Relaxed structures: Ga7P3As3Sb

One point defect at a time was put into Ga7P3As3Sb: P vacancy (site 2 of 3); P vacancy (site 3 of 3); P-on-As antisite (site 2 of 3). The perfect cell has 42 atoms. Its lattice was held, and the atoms relaxed.

Ga7P3As3Sb (Cm), relaxed in r2SCAN:
{"group": "Cm", "cell": {"a": 6.906, "b": 3.99, "c": 22.957, "beta": 95.78}, "sites": [["As", "2a", 0.0332, 0, 0.0995], ["As", "2a", 0.2477, 0.5, 0.243], ["As", "2a", 0.3946, 0.5, 0.6839], ["Ga", "2a", 0.0734, 0.5, 0.7202], ["Ga", "2a", 0.1471, 0, 0.4414], ["Ga", "2a", 0.2119, 0.5, 0.1356], ["Ga", "2a", 0.2854, 0, 0.8561], ["Ga", "2a", 0.3588, 0.5, 0.5764], ["Ga", "2a", 0.4265, 0, 0.2794], ["Ga", "2a", 0.4973, 0.5, 0.992], ["P", "2a", 0.1079, 0.5, 0.8237], ["P", "2a", 0.1814, 0, 0.5442], ["P", "2a", 0.3199, 0, 0.9598], ["Sb", "2a", 0.4649, 0, 0.3948]]}

Ga7P3As3Sb (started in Cm), relaxed in PBEsol (doubtful: it relaxed to a cell whose proportions differ from the given one's by over 8%):
42
Lattice="-0.0003 -6.8935 0.0003 5.9701 -3.4464 -0.0003 -1.9919 1.1477 22.7853" pbc="T T T"
Ga 3.98 -6.893 0.198
Ga 1.99 -3.447 0.198
Ga 0 0 0.198
P 1.99 -5.744 0.919
P 0 -2.298 0.919
P 3.98 -2.298 0.919
Ga 1.99 -5.745 3.282
Ga 0 -2.298 3.282
Ga 3.98 -2.298 3.281
P -0.001 -4.596 4.01
P 3.98 -4.596 4.01
P 1.99 -1.149 4.01
Ga -0.001 -4.596 6.365
Ga 3.979 -4.596 6.365
Ga 1.989 -1.149 6.365
As 3.979 -6.893 7.194
As 1.989 -3.447 7.194
As -0.001 0 7.194
Ga 3.979 -6.894 9.642
Ga 1.989 -3.447 9.642
Ga -0.001 0 9.642
P 1.989 -5.745 10.371
P -0.001 -2.298 10.371
P 3.979 -2.298 10.371
Ga 1.989 -5.745 12.708
Ga -0.001 -2.298 12.708
Ga 3.979 -2.298 12.707
Sb -0.001 -4.596 13.798
Sb 3.979 -4.596 13.798
Sb 1.989 -1.149 13.798
Ga -0.002 -4.596 16.432
Ga 3.978 -4.596 16.431
Ga 1.988 -1.15 16.431
As 3.978 -6.894 17.255
As 1.988 -3.447 17.255
As -0.002 -0.001 17.255
Ga 3.979 -6.895 19.707
Ga 1.989 -3.448 19.707
Ga -0.001 -0.001 19.707
As 1.989 -5.746 20.529
As -0.001 -2.299 20.529
As 3.979 -2.299 20.528

A neutral P vacancy (site 2 of 3) in Ga7P3As3Sb (Cm), 42-atom cell, relaxed in r2SCAN:
41
Lattice="0.0019 -6.9094 -0.0007 5.9827 -3.4563 0.0007 -1.9903 1.1544 22.84" pbc="T T T"
Ga 4.02 -6.986 0.326
Ga 0.086 -6.892 0.327
Ga 2.107 -3.516 0.253
P 0.061 -2.334 0.936
P 2.101 -5.763 1.124
P 4.048 -2.385 1.122
Ga 0.429 -2.55 3.204
Ga 2.171 -5.697 3.581
Ga 4.022 -2.483 3.577
P 2.052 -8.053 4.084
P 0.025 -4.656 4.082
Ga 3.737 -4.467 5.711
Ga -0.11 -4.535 6.426
Ga 1.875 -1.095 6.428
As 3.877 -6.727 7.055
As 1.944 -3.428 7.129
As -0.218 0.003 7.052
Ga 3.929 -6.829 9.527
Ga -0.103 0.009 9.526
Ga 1.973 -3.444 9.582
P 3.938 -9.155 10.322
P 1.917 -5.744 10.321
P -0.04 -2.281 10.323
Ga 3.96 -9.179 12.675
Ga 1.95 -5.749 12.674
Ga -0.026 -2.287 12.675
Sb -0.026 -4.586 13.813
Sb 3.957 -4.588 13.781
Sb 1.964 -1.137 13.814
Ga 0.013 -4.606 16.483
Ga 3.998 -4.608 16.458
Ga 2.003 -1.156 16.483
As 4.002 -6.909 17.321
As 2.015 -3.462 17.332
As 0.009 -0.004 17.321
Ga 0.037 -6.917 19.802
Ga 4.02 -6.927 19.803
Ga 2.047 -3.478 19.819
As 0.046 -2.322 20.624
As 4.04 -9.218 20.668
As 2.03 -5.787 20.667

A neutral P vacancy (site 2 of 3) in Ga7P3As3Sb (Cm), 42-atom cell, relaxed in PBEsol (doubtful: it relaxed to a cell whose proportions differ from the given one's by over 8%):
41
Lattice="-0.0003 -6.8935 0.0003 5.9701 -3.4464 -0.0003 -1.9919 1.1477 22.7853" pbc="T T T"
Ga 4.006 -6.972 0.34
Ga 0.082 -6.876 0.34
Ga 2.096 -3.507 0.267
P 0.055 -2.329 0.938
P 2.092 -5.75 1.135
P 4.036 -2.382 1.134
Ga 0.406 -2.532 3.214
Ga 2.175 -5.672 3.579
Ga 4.01 -2.495 3.578
P 2.054 -8.031 4.073
P 0.021 -4.657 4.073
Ga 3.735 -4.456 5.653
Ga -0.114 -4.524 6.412
Ga 1.87 -1.089 6.412
As 3.866 -6.691 7.025
As -0.233 -0.005 7.024
As 1.953 -3.427 7.099
Ga 3.921 -6.809 9.496
Ga -0.104 0.006 9.495
Ga 1.973 -3.438 9.551
P 3.929 -9.129 10.286
P 1.909 -5.734 10.286
P -0.037 -2.278 10.287
Ga 3.948 -9.154 12.635
Ga 1.94 -5.738 12.635
Ga -0.026 -2.285 12.636
Sb 3.946 -4.578 13.742
Sb -0.029 -4.577 13.784
Sb 1.958 -1.136 13.783
Ga 0.008 -4.598 16.445
Ga 3.984 -4.599 16.412
Ga 1.995 -1.157 16.445
As 3.987 -6.894 17.282
As 2.007 -3.458 17.295
As 0.003 -0.008 17.281
Ga 0.026 -6.905 19.76
Ga 4.002 -6.912 19.76
Ga 2.035 -3.474 19.78
As 4.022 -9.198 20.63
As 2.015 -5.779 20.63
As 0.036 -2.32 20.583

A neutral P vacancy (site 3 of 3) in Ga7P3As3Sb (Cm), 42-atom cell, relaxed in r2SCAN:
41
Lattice="0.0019 -6.9094 -0.0007 5.9827 -3.4563 0.0007 -1.9903 1.1544 22.84" pbc="T T T"
Ga 0.437 -7.154 0.077
Ga 4.009 -7.118 0.472
Ga 2.208 -3.353 0.513
P 0.015 -2.352 0.949
P 2.052 -5.732 0.952
Ga 3.753 -2.213 2.82
Ga 1.873 -5.72 3.293
Ga -0.113 -2.243 3.292
P -0.173 -4.591 3.891
P 3.871 -4.504 3.91
P 1.893 -1.114 3.968
Ga -0.115 -4.599 6.268
Ga 3.912 -4.537 6.281
Ga 1.948 -1.14 6.327
As 3.923 -6.856 7.149
As 1.899 -3.445 7.147
As -0.061 0.023 7.152
Ga 3.949 -6.882 9.612
Ga 1.943 -3.443 9.61
Ga -0.041 0.019 9.613
P 1.955 -5.743 10.385
P -0.037 -2.282 10.387
P 3.947 -2.286 10.364
Ga 1.981 -5.752 12.739
Ga -0.01 -2.29 12.741
Ga 3.972 -2.293 12.718
Sb -0.014 -4.599 13.849
Sb 1.996 -8.056 13.861
Sb 3.978 -4.593 13.85
Ga 2.048 -8.074 16.539
Ga 0.033 -4.604 16.52
Ga 4.016 -4.616 16.522
As 0.045 -6.92 17.335
As 4.039 -6.905 17.391
As 2.027 -3.473 17.384
Ga 0.122 -6.958 19.801
Ga 4.085 -6.867 19.892
Ga 2.022 -3.516 19.881
As 4.06 -9.231 20.559
As 2.058 -5.819 20.762
As 0.115 -2.287 20.786

A neutral P vacancy (site 3 of 3) in Ga7P3As3Sb (Cm), 42-atom cell, relaxed in PBEsol (doubtful: it relaxed to a cell whose proportions differ from the given one's by over 8%):
41
Lattice="-0.0003 -6.8935 0.0003 5.9701 -3.4464 -0.0003 -1.9919 1.1477 22.7853" pbc="T T T"
Ga 0.419 -7.135 0.09
Ga 3.99 -7.142 0.501
Ga 2.227 -3.327 0.523
P 2.058 -5.713 0.942
P 0.015 -2.37 0.939
Ga 3.756 -2.195 2.804
Ga 1.866 -5.698 3.279
Ga -0.115 -2.233 3.277
P -0.178 -4.576 3.873
P 3.862 -4.477 3.883
P 1.892 -1.107 3.945
Ga -0.118 -4.587 6.245
Ga 3.903 -4.518 6.252
Ga 1.946 -1.135 6.301
As 3.912 -6.832 7.124
As 1.891 -3.436 7.122
As -0.059 0.024 7.128
Ga 3.938 -6.863 9.586
Ga 1.936 -3.435 9.584
Ga -0.042 0.018 9.587
P 3.936 -2.279 10.328
P 1.947 -5.73 10.356
P -0.04 -2.277 10.357
Ga 1.971 -5.741 12.707
Ga -0.013 -2.285 12.708
Ga 3.959 -2.287 12.679
Sb 1.986 -8.04 13.836
Sb -0.021 -4.59 13.819
Sb 3.964 -4.582 13.819
Ga 2.036 -8.06 16.506
Ga 0.024 -4.597 16.482
Ga 3.999 -4.607 16.482
As 0.035 -6.907 17.299
As 4.022 -6.889 17.357
As 2.013 -3.472 17.352
Ga 0.116 -6.952 19.763
Ga 2.007 -3.521 19.846
Ga 4.066 -6.853 19.854
As 4.041 -9.217 20.509
As 2.044 -5.819 20.741
As 0.107 -2.29 20.755

A neutral P vacancy (site 3 of 3) in Ga7P3As3Sb (Cm), 42-atom cell, relaxed in r2SCAN+D3(BJ)-ATM:
41
Lattice="-0.0017 -6.8779 0.0031 5.9573 -3.4375 -0.0031 -2.0036 1.1355 22.7596" pbc="T T T"
Ga 0.422 -7.113 0.084
Ga 3.987 -7.088 0.461
Ga 2.216 -3.324 0.53
P 0.015 -2.342 0.943
P 2.044 -5.698 0.95
Ga 3.724 -2.225 2.792
Ga 1.855 -5.704 3.283
Ga -0.123 -2.244 3.281
P -0.191 -4.586 3.867
P 3.845 -4.491 3.897
P 1.88 -1.123 3.947
Ga -0.129 -4.59 6.239
Ga 3.885 -4.524 6.259
Ga 1.932 -1.144 6.299
As 3.895 -6.833 7.123
As 1.877 -3.44 7.118
As -0.069 0.012 7.126
Ga 3.921 -6.858 9.578
Ga 1.922 -3.435 9.574
Ga -0.051 0.01 9.578
P 1.935 -5.724 10.348
P 3.919 -2.282 10.322
P -0.048 -2.28 10.35
Ga 1.959 -5.731 12.694
Ga -0.021 -2.285 12.697
Ga 3.944 -2.287 12.668
Sb 1.973 -8.024 13.82
Sb -0.028 -4.584 13.805
Sb 3.948 -4.576 13.803
Ga 2.023 -8.038 16.485
Ga 0.016 -4.587 16.464
Ga 3.983 -4.596 16.462
As 0.026 -6.892 17.28
As 4.007 -6.873 17.335
As 2.001 -3.459 17.323
Ga 0.102 -6.929 19.737
Ga 4.054 -6.832 19.828
Ga 1.995 -3.499 19.808
As 4.021 -9.188 20.487
As 2.031 -5.791 20.687
As 0.103 -2.276 20.729

A neutral P-on-As antisite (site 2 of 3) in Ga7P3As3Sb (Cm), 42-atom cell, relaxed in r2SCAN:
42
Lattice="0.0019 -6.9094 -0.0007 5.9827 -3.4563 0.0007 -1.9903 1.1544 22.84" pbc="T T T"
Ga 0.002 -6.903 0.166
Ga 3.995 -6.914 0.166
Ga 1.989 -3.458 0.166
P 1.999 -5.76 0.907
P 0.001 -2.299 0.907
P 3.986 -2.306 0.907
Ga 1.997 -5.759 3.279
Ga 0.001 -2.301 3.279
Ga 3.988 -2.305 3.279
P 0.002 -4.606 4.02
P 3.99 -4.607 4.024
P 1.995 -1.152 4.024
Ga 0.001 -4.605 6.388
Ga 3.99 -4.607 6.391
Ga 1.995 -1.151 6.391
As 3.991 -6.91 7.226
As 1.996 -3.454 7.222
As 0.001 0.001 7.222
Ga 3.992 -6.91 9.687
Ga 1.996 -3.455 9.681
Ga 0.002 0.001 9.681
P 1.995 -5.756 10.423
P 0.005 -2.301 10.423
P 3.99 -2.306 10.423
Ga 1.996 -5.756 12.774
Ga 0.004 -2.301 12.774
Ga 3.99 -2.305 12.774
Sb 2.003 -8.057 13.844
Sb -0.001 -4.602 13.843
Sb 3.991 -4.611 13.844
Ga 2.05 -8.031 16.486
Ga 3.992 -4.665 16.487
Ga -0.047 -4.575 16.486
P 3.993 -6.909 17.293
As 1.998 -3.454 17.286
As 0.003 0.002 17.286
Ga 3.993 -6.909 19.678
Ga 1.998 -3.453 19.736
Ga 0.004 0.002 19.736
As 3.994 -9.203 20.547
As 2.007 -5.761 20.547
As -0.003 -2.306 20.547

A neutral P-on-As antisite (site 2 of 3) in Ga7P3As3Sb (Cm), 42-atom cell, relaxed in PBEsol (doubtful: it relaxed to a cell whose proportions differ from the given one's by over 8%):
42
Lattice="-0.0003 -6.8935 0.0003 5.9701 -3.4464 -0.0003 -1.9919 1.1477 22.7853" pbc="T T T"
Ga -0.001 -6.887 0.178
Ga 3.986 -6.897 0.178
Ga 1.984 -3.45 0.178
P 1.993 -5.746 0.906
P 0 -2.294 0.906
P 3.976 -2.3 0.905
Ga 1.991 -5.745 3.272
Ga 0 -2.296 3.272
Ga 3.979 -2.299 3.272
P -0.001 -4.596 4.004
P 3.98 -4.596 4.007
P 1.99 -1.149 4.007
Ga 1.989 -8.042 6.367
Ga -0.002 -4.595 6.364
Ga 3.979 -4.596 6.366
As 3.979 -6.894 7.202
As 1.989 -3.447 7.198
As -0.001 0 7.198
Ga 1.989 -3.447 9.65
Ga -0.001 0 9.65
Ga 3.979 -6.894 9.656
P 1.987 -5.744 10.386
P 0.002 -2.297 10.386
P 3.979 -2.301 10.385
Ga 1.987 -5.744 12.726
Ga 0.001 -2.297 12.726
Ga 3.979 -2.3 12.726
Sb 1.994 -8.04 13.82
Sb -0.007 -4.593 13.82
Sb 3.979 -4.602 13.82
Ga 2.041 -8.013 16.461
Ga 3.978 -4.657 16.46
Ga -0.055 -4.566 16.46
As 1.988 -3.448 17.25
As -0.002 -0.001 17.25
P 3.978 -6.894 17.257
Ga 3.979 -6.895 19.639
Ga 1.989 -3.448 19.698
Ga -0.001 -0.001 19.698
As 3.978 -9.183 20.506
As 1.997 -5.751 20.506
As -0.01 -2.304 20.506
